Relaxed structures: BaIrPtO6

In BaIrPtO6, every O atom was replaced by S or Se. Each began in the structure of BaIrPtO6, and the atoms and the lattice relaxed within its symmetry.

BaIrPtO6 (P312), spin-polarized, relaxed in r2SCAN (VASP):
{"group": "P312", "cell": {"a": 5.287, "c": 5.731}, "sites": [["Ba", "1a", 0, 0, 0], ["Ir", "1f", "2/3", "1/3", 0.5], ["O", "6l", 0.3766, 0.0075, 0.6866], ["Pt", "1d", "1/3", "2/3", 0.5]]}

BaIrPtS6 (P312), unstable to distortion according to a learned potential, relaxed in PBEsol (GPAW):
{"group": "P312", "cell": {"a": 6.093, "c": 6.921}, "sites": [["Ba", "1a", 0, 0, 0], ["Ir", "1f", "2/3", "1/3", 0.5], ["Pt", "1d", "1/3", "2/3", 0.5], ["S", "6l", 0.3826, 0.003, 0.6947]]}

BaIrPtSe6 (P312), unstable to distortion according to a learned potential, relaxed in PBEsol (GPAW):
{"group": "P312", "cell": {"a": 6.303, "c": 7.343}, "sites": [["Ba", "1a", 0, 0, 0], ["Ir", "1f", "2/3", "1/3", 0.5], ["Pt", "1d", "1/3", "2/3", 0.5], ["Se", "6l", 0.3809, 0.0029, 0.6987]]}
